Orthorhombic Pt4ZnCuAl2 from first principles

Pt4ZnCuAl2 was built from Pd2CuAl (I4/mmm) by replacing 50% of the Cu by Zn in an ordered pattern, then replacing Pd by Pt.

The DFT code relaxed the cell in PBEsol, with the DFT code's soft PAW datasets, plane waves to 420 eV, Gaussian smearing of 0.1 eV. A copy was also relaxed with the hybrid HSE06.

Computing times, on virtual CPUs of a shared Intel Xeon server
Method | k-points | One run
PBEsol | 9×9×7 | 77 s on 1 CPU
r2SCAN | 9×9×7 | 64 s on 1 CPU
HSEsol | 7×7×6 | 64 s on 6 CPUs
HSE06 | 7×7×6 | 60 s on 6 CPUs
One run is the wall time to compute the 8-atom cell from scratch, at fixed geometry with those k-points, plus any analysis of its bands, orbitals and charges, which differs between methods.

HSE06 tends to make a metal's bands too wide and its moments too large, so a GGA is often nearer to measurement. The density of states is a broadened average over interpolated bands, and can be 20% or more from the value at the Fermi level itself.

Property | Method and value
Formation energy (eV/atom) | PBEsol gives −0.766, HSE06 gives −0.921
Volume per atom (Å³) | PBEsol gives 13.83, HSE06 gives 14.00
Bulk modulus (GPa) | PBEsol gives 215, HSE06 gives 205
Density of states at E_F (states/eV per atom) | PBEsol gives 0.21, HSE06 gives 0.18
Shear modulus (GPa) | PBEsol gives 87, HSE06 gives 84
Debye temperature from elasticity (K) | PBEsol gives 342, HSE06 gives 336
Highest phonon at Γ (cm⁻¹) | PBEsol gives 313, HSE06 gives 315

It has no band gap in PBEsol. It has none in HSEsol or HSE06 either. The machine-learned potential MACE-MPA-0 has no result, as it relaxes the parent to another structure.

At 0 K, PBEsol finds no imaginary vibration at the zone centre.

The crystal is orthorhombic (Cmmm). Its primitive cell in JSON:
{"lattice_angstrom": [[-1.9906, 1.9906, 3.4875], [1.9906, -1.9906, 3.4875], [3.9839, 3.9839, 0.0]], "species": ["Al", "Al", "Zn", "Cu", "Pt", "Pt", "Pt", "Pt"], "fractional": [[0.5, 0.5, 0.0], [0.0, 0.0, 0.5], [0.0, 0.0, 0.0], [0.5, 0.5, 0.5], [0.5, 0.0, 0.2507], [0.0, 0.5, 0.7493], [0.0, 0.5, 0.2507], [0.5, 0.0, 0.7493]]}